Co2Ge3Sn (Aem2)

This crystal was built from Ni2Ge3Si (Aem2; itself made from NiGe2 by substitution) by replacing Ni by Co, then replacing Si by Sn.

VASP relaxed the cell in r2SCAN, with PBE PAW potentials (Co, Ge_d, Sn_d), a 500 eV cutoff, Gaussian smearing of 0.1 eV. A copy was also relaxed with PBEsol (VASP) and the machine-learned potential PET-OMat-S.

Computing times, on virtual CPUs of a shared Intel Xeon server
Method | k-points | One run
r2SCAN (VASP) | 6×7×7 | not given
r2SCAN (GPAW) | 6×7×7 | 6.6 min on 8 CPUs
PBEsol (VASP) | 6×7×7 | not given
PET-OMat-S | n/a | under 1 s on 1 CPU
One run is the wall time to compute the 12-atom cell from scratch, at fixed geometry with those k-points, plus any analysis of its bands, orbitals and charges, which differs between methods.

The properties listed below are for a state with no moment on Co. The density of states is a broadened average over interpolated bands, and can be 20% or more from the value at the Fermi level itself.

{"space_group": "Aem2 (No. 39)", "abc_angstrom": [5.768, 10.993, 5.793], "angles": [90, 90, 90], "sites": [["Sn", "4c", 0.0933, 0.25, 0.0954], ["Co", "8d", 0.7372, 0.1278, 0.2455], ["Ge", "4c", 0.4223, 0.25, 0.4254], ["Ge", "4a", 0, 0, 0.4935], ["Ge", "4b", 0.5, 0, 0.4947]]}

Property | Method and value
Formation energy (eV/atom) | r2SCAN gives 0.035, PBEsol gives −0.171, PET-OMat-S gives −0.086
Volume per atom (Å³) | r2SCAN gives 15.30, PBEsol gives 15.15, PET-OMat-S gives 15.81
Bulk modulus (GPa) | PET-OMat-S gives 114
Density of states within 0.4 eV of E_F (states/eV per atom) | r2SCAN gives 0.47, PBEsol gives 0.53

It has no band gap in r2SCAN, and the states at the Fermi level are mainly Co d.

At 0 K, PET-OMat-S finds no imaginary vibration at the zone centre. In r2SCAN it is unstable against its elements.